Tetragonal TiNi2P2 from first principles

TiNi2P2 was derived from ScNi2P2 (I4/mmm) by replacing Sc by Ti.

Structure relaxed by r2SCAN in our DFT code. Relaxed separately: PBEsol (our DFT code).

Computing times, on virtual CPUs of a shared AMD EPYC server
Method | k-points | One run
r2SCAN (our DFT code) | 11×11×11 | 29 s on 1 CPU
PBEsol (our DFT code) | 11×11×11 | 20 s on 1 CPU
SCAN (GPAW) | 11×11×11 | not given
HSE06 (our DFT code) | 9×9×9 | 68 s on 4 CPUs
PBEsol+DMFT (w2dynamics) | 16×16×16 | not given
One run is the wall time to compute the 5-atom cell from scratch, at fixed geometry with those k-points, plus any analysis of its bands, orbitals and charges, which differs between methods. DMFT's k-points and times are for primitive cells, which can have fewer atoms, and one run covers its bands and all the iterations of its loop.

The properties listed below are for a state with no moment on Ni. The formation energy's elemental references include orthorhombic P. The plasma energy is the unscreened one, from the bands' slopes on the Fermi surface, which was sampled on a fine grid of its own, and not on the k-mesh. It is not the plasmon's energy, which is shifted by transitions between bands. Among metals that have been measured, Drude fits to optical data mostly come within 10% of such values for simple and noble metals. They are up to about 40% lower for transition metals and their compounds, and lower still for strongly correlated ones. The mean over directions is a root mean square. The product ρλ of resistivity and mean free path follows from the Fermi surface alone, which was sampled on a fine grid of its own, and not on the k-mesh. It assumes one mean free path λ for all electrons, and gives neither ρ nor λ by itself. The smaller it is, the less resistivity a thin film's or wire's surfaces add. As a guide to real films it is rough: among metals that have been measured, fits to resistivity against thickness match it for some, and are larger for most, at times tenfold. The mean over directions is a harmonic one.

The crystal is tetragonal (I4/mmm). Its primitive cell in extended XYZ format, in Å:
5
Lattice="0 -3.5903 0 -3.5903 0 0 1.7951 -1.7951 -4.7078" pbc="T T T"
P -1.795 -1.795 -1.078
P 0 -3.59 -3.63
Ti 0 0 0
Ni -1.795 -3.59 -2.354
Ni 0 -1.795 -2.354

Method | Formation energy (eV/atom) | Volume per atom (Å³) | Drude plasma energy (mean over directions), in eV | Resistivity times mean free path, ρλ (mean over directions), in 10⁻¹⁶ Ω m²
r2SCAN | −0.738 | 12.14 | 3.15 | 19.7
PBEsol | −0.795 | 11.98 | 3.18 | 18.9

It has no band gap in r2SCAN, and the states at the Fermi level are mainly Ti d and Ni d. It has none in HSE06 either. Dynamical mean-field theory (PBEsol+DMFT in w2dynamics; U = 8.5 eV and J = 0.93 eV on Ni d; U = 3.7 eV and J = 0.57 eV on Ti d; a static U of 2 eV on P p) describes the paramagnet at 600 K. Such results depend on U and J, and some true Mott insulators stay metals. The paramagnet is a Fermi liquid. It has a mass enhancement of 1.2 and no large unscreened d moment.

At 0 K, PBEsol finds an imaginary vibration in a supercell of 320 atoms, which may only come from too few k-points, though PBEsol in the program VASP finds no imaginary vibration at the zone centre.